Relaxed structures: WReO6

In WReO6, one W atom in 4 was replaced by V, Nb or Ta. All runs used one cell of 32 atoms, in which the atoms and the lattice relaxed.

V substituting for W in WReO6 (P4/mmm), 1 in 4, relaxed in PBEsol (VASP):
{"group": "I4/mmm", "cell": {"a": 7.546, "c": 15.061}, "sites": [["O", "4e", 0, 0, 0.1222], ["O", "4e", 0, 0, 0.3741], ["O", "8g", 0, 0.5, 0.1257], ["O", "8i", 0, 0.252, 0], ["O", "8j", 0, 0.2519, 0.5], ["O", "16n", 0, 0.2522, 0.249], ["Re", "4c", 0, 0.5, 0], ["Re", "4d", 0, 0.5, 0.25], ["V", "2a", 0, 0, 0], ["W", "2b", 0, 0, 0.5], ["W", "4e", 0, 0, 0.2461]]}

Nb substituting for W in WReO6 (P4/mmm), 1 in 4, relaxed in PBEsol (VASP):
{"group": "I4/mmm", "cell": {"a": 7.598, "c": 15.185}, "sites": [["Nb", "2a", 0, 0, 0], ["O", "4e", 0, 0, 0.1275], ["O", "4e", 0, 0, 0.3753], ["O", "8g", 0, 0.5, 0.1255], ["O", "8i", 0, 0.2573, 0], ["O", "8j", 0, 0.2516, 0.5], ["O", "16n", 0, 0.2526, 0.2507], ["Re", "4c", 0, 0.5, 0], ["Re", "4d", 0, 0.5, 0.25], ["W", "2b", 0, 0, 0.5], ["W", "4e", 0, 0, 0.2501]]}

Ta substituting for W in WReO6 (P4/mmm), 1 in 4, relaxed in PBEsol (VASP):
{"group": "I4/mmm", "cell": {"a": 7.6, "c": 15.19}, "sites": [["O", "4e", 0, 0, 0.1277], ["O", "4e", 0, 0, 0.3753], ["O", "8g", 0, 0.5, 0.1254], ["O", "8i", 0, 0.2574, 0], ["O", "8j", 0, 0.2516, 0.5], ["O", "16n", 0, 0.2526, 0.2507], ["Re", "4c", 0, 0.5, 0], ["Re", "4d", 0, 0.5, 0.25], ["Ta", "2a", 0, 0, 0], ["W", "2b", 0, 0, 0.5], ["W", "4e", 0, 0, 0.2503]]}
